CoRu2Ni (Cm)

CoRu2Ni was built from CoPt2Ni (Cm; itself made from Co by substitution) by replacing Pt by Ru.

GPAW relaxed the cell in PBEsol, with GPAW's PBE PAW data sets, plane waves to 650 eV, Gaussian smearing of 0.1 eV. That geometry also served for all-electron LDA (VWN) (FLEUR). A copy was also relaxed with the machine-learned potential SevenNet-l3i5.

Computing times, on virtual CPUs of a shared server
Method | k-points | One run
PBEsol (GPAW) | 14×14×8 | 7 min on 8 CPUs
LDA (VWN) (FLEUR) | 14×14×8 | not given
SevenNet-l3i5 | n/a | under 1 s on 1 CPU
One run is the wall time to compute the 4-atom cell from scratch, at fixed geometry with those k-points, plus any analysis of its bands, orbitals and charges, which differs between methods.

The density of states is a broadened average over interpolated bands, and can be 20% or more from the value at the Fermi level itself. The Fermi velocity is from interpolated bands, which at times puts it 10 to 20% too low. The spins were started parallel, and another order may lie lower.

{"space_group": "Cm (No. 8)", "abc_angstrom": [8.538, 2.586, 4.386], "angles": [90, 100.24, 90], "sites": [["Co", "2a", 0.9998, 0, 0.9926], ["Ni", "2a", 0.2522, 0, 0.7588], ["Ru", "2a", 0.5004, 0, 0.4991], ["Ru", "2a", 0.7476, 0, 0.2495]]}

Property | PBEsol | SevenNet-l3i5 | LDA (VWN)
Formation energy (eV/atom) | 0.132 | 0.157 | n/a
Spin moment per atom (μB) | 0.30 | n/a | 0.20
Volume per atom (Å³) | 11.91 | 12.33 | n/a
Bulk modulus (GPa) | n/a | 226 | n/a
Density of states at E_F (states/eV per atom) | 1.30 | n/a | 1.39
Mean Fermi velocity (10⁵ m/s) | 3.1 | n/a | 3.0

It has no band gap in PBEsol, and the states at the Fermi level are mainly Ru d, Co d and Ni d.

At 0 K, SevenNet-l3i5 finds a vibration that is very soft or unstable. In PBEsol it is unstable against its elements.